Relaxed structures: KLaFe2O6

In KLaFe2O6, one Fe atom in 8 was replaced by Mn, Co or Zn. All runs used one cell of 40 atoms, in which the atoms and the lattice relaxed.

KLaFe2O6 (P4/mmm), spin-polarized, relaxed in r2SCAN:
{"group": "P4/mmm", "cell": {"a": 3.841, "c": 7.666}, "sites": [["Fe", "2h", 0.5, 0.5, 0.2423], ["K", "1a", 0, 0, 0], ["La", "1b", 0, 0, 0.5], ["O", "1c", 0.5, 0.5, 0], ["O", "1d", 0.5, 0.5, 0.5], ["O", "4i", 0, 0.5, 0.2676]]}

KLaFe2O6 (P4/mmm), spin-polarized, relaxed in PBEsol:
{"group": "P4/mmm", "cell": {"a": 3.775, "c": 7.587}, "sites": [["Fe", "2h", 0.5, 0.5, 0.2413], ["K", "1a", 0, 0, 0], ["La", "1b", 0, 0, 0.5], ["O", "1c", 0.5, 0.5, 0], ["O", "1d", 0.5, 0.5, 0.5], ["O", "4i", 0, 0.5, 0.2662]]}

Mn substituting for Fe in KLaFe2O6 (P4/mmm), 1 in 8, spin-polarized, relaxed in r2SCAN:
{"group": "I4mm", "cell": {"a": 7.686, "c": 15.304}, "sites": [["Fe", "2a", 0, 0, 0.1303], ["Fe", "2a", 0, 0, 0.63], ["Fe", "2a", 0, 0, 0.8727], ["Fe", "4b", 0, 0.5, 0.1278], ["Fe", "4b", 0, 0.5, 0.3699], ["K", "8c", 0.2496, 0.2496, 0.25], ["La", "8c", 0.2496, 0.2496, 0.4998], ["Mn", "2a", 0, 0, 0.3731], ["O", "2a", 0, 0, 0.0031], ["O", "2a", 0, 0, 0.2485], ["O", "2a", 0, 0, 0.5002], ["O", "2a", 0, 0, 0.7493], ["O", "4b", 0, 0.5, 0.0007], ["O", "4b", 0, 0.5, 0.2476], ["O", "8d", 0, 0.2449, 0.8837], ["O", "8d", 0, 0.2488, 0.3843], ["O", "8d", 0, 0.2513, 0.6163], ["O", "8d", 0, 0.2525, 0.116]]}

Mn substituting for Fe in KLaFe2O6 (P4/mmm), 1 in 8, spin-polarized, relaxed in PBEsol:
{"group": "I4mm", "cell": {"a": 7.566, "c": 15.172}, "sites": [["Fe", "2a", 0, 0, 0.1277], ["Fe", "2a", 0, 0, 0.6294], ["Fe", "2a", 0, 0, 0.8709], ["Fe", "4b", 0, 0.5, 0.1287], ["Fe", "4b", 0, 0.5, 0.3706], ["K", "8c", 0.25, 0.25, 0.2498], ["La", "8c", 0.2491, 0.2491, 0.4999], ["Mn", "2a", 0, 0, 0.3696], ["O", "2a", 0, 0, 0.0008], ["O", "2a", 0, 0, 0.2495], ["O", "2a", 0, 0, 0.5002], ["O", "2a", 0, 0, 0.749], ["O", "4b", 0, 0.5, 0.0003], ["O", "4b", 0, 0.5, 0.2502], ["O", "8d", 0, 0.2498, 0.6166], ["O", "8d", 0, 0.2498, 0.883], ["O", "8d", 0, 0.25, 0.3847], ["O", "8d", 0, 0.2504, 0.1168]]}

Co substituting for Fe in KLaFe2O6 (P4/mmm), 1 in 8, spin-polarized, relaxed in r2SCAN:
{"group": "I4mm", "cell": {"a": 7.663, "c": 15.295}, "sites": [["Co", "2a", 0, 0, 0.3719], ["Fe", "2a", 0, 0, 0.1308], ["Fe", "2a", 0, 0, 0.6286], ["Fe", "2a", 0, 0, 0.8714], ["Fe", "4b", 0, 0.5, 0.1291], ["Fe", "4b", 0, 0.5, 0.3711], ["K", "8c", 0.2488, 0.2488, 0.2504], ["La", "8c", 0.2494, 0.2494, 0.4998], ["O", "2a", 0, 0, 0.245], ["O", "2a", 0, 0, 0.5022], ["O", "2a", 0, 0, 0.7512], ["O", "2a", 0, 0, 0.9991], ["O", "4b", 0, 0.5, 0.0005], ["O", "4b", 0, 0.5, 0.2491], ["O", "8d", 0, 0.2501, 0.3837], ["O", "8d", 0, 0.2504, 0.1156], ["O", "8d", 0, 0.2505, 0.6174], ["O", "8d", 0, 0.2505, 0.8832]]}

Co substituting for Fe in KLaFe2O6 (P4/mmm), 1 in 8, spin-polarized, relaxed in PBEsol:
{"group": "I4mm", "cell": {"a": 7.534, "c": 15.186}, "sites": [["Co", "2a", 0, 0, 0.3693], ["Fe", "2a", 0, 0, 0.1313], ["Fe", "2a", 0, 0, 0.6298], ["Fe", "2a", 0, 0, 0.8709], ["Fe", "4b", 0, 0.5, 0.1299], ["Fe", "4b", 0, 0.5, 0.3707], ["K", "8c", 0.2498, 0.2498, 0.2504], ["La", "8c", 0.2494, 0.2494, 0.4996], ["O", "2a", 0, 0, 0.0007], ["O", "2a", 0, 0, 0.2478], ["O", "2a", 0, 0, 0.4993], ["O", "2a", 0, 0, 0.7502], ["O", "4b", 0, 0.5, 0.0005], ["O", "4b", 0, 0.5, 0.2496], ["O", "8d", 0, 0.249, 0.883], ["O", "8d", 0, 0.2495, 0.6172], ["O", "8d", 0, 0.2505, 0.1165], ["O", "8d", 0, 0.2525, 0.3831]]}

Zn substituting for Fe in KLaFe2O6 (P4/mmm), 1 in 8, spin-polarized, relaxed in r2SCAN:
{"group": "I4mm", "cell": {"a": 7.681, "c": 15.349}, "sites": [["Fe", "2a", 0, 0, 0.1266], ["Fe", "2a", 0, 0, 0.6284], ["Fe", "2a", 0, 0, 0.8709], ["Fe", "4b", 0, 0.5, 0.1299], ["Fe", "4b", 0, 0.5, 0.3724], ["K", "8c", 0.249, 0.249, 0.2504], ["La", "8c", 0.2491, 0.2491, 0.4994], ["O", "2a", 0, 0, 0.0002], ["O", "2a", 0, 0, 0.238], ["O", "2a", 0, 0, 0.5062], ["O", "2a", 0, 0, 0.7485], ["O", "4b", 0, 0.5, 0.0023], ["O", "4b", 0, 0.5, 0.2504], ["O", "8d", 0, 0.249, 0.1142], ["O", "8d", 0, 0.2496, 0.884], ["O", "8d", 0, 0.2498, 0.6182], ["O", "8d", 0, 0.2644, 0.3849], ["Zn", "2a", 0, 0, 0.3668]]}

Zn substituting for Fe in KLaFe2O6 (P4/mmm), 1 in 8, spin-polarized, relaxed in PBEsol:
{"group": "I4mm", "cell": {"a": 7.579, "c": 15.272}, "sites": [["Fe", "2a", 0, 0, 0.1264], ["Fe", "2a", 0, 0, 0.6297], ["Fe", "2a", 0, 0, 0.871], ["Fe", "4b", 0, 0.5, 0.1305], ["Fe", "4b", 0, 0.5, 0.3725], ["K", "8c", 0.2499, 0.2499, 0.2504], ["La", "8c", 0.2488, 0.2488, 0.4999], ["O", "2a", 0, 0, 0.2375], ["O", "2a", 0, 0, 0.5065], ["O", "2a", 0, 0, 0.7513], ["O", "2a", 0, 0, 0.9999], ["O", "4b", 0, 0.5, 0.0022], ["O", "4b", 0, 0.5, 0.2489], ["O", "8d", 0, 0.2474, 0.8842], ["O", "8d", 0, 0.2498, 0.6184], ["O", "8d", 0, 0.2508, 0.1137], ["O", "8d", 0, 0.264, 0.3842], ["Zn", "2a", 0, 0, 0.3665]]}
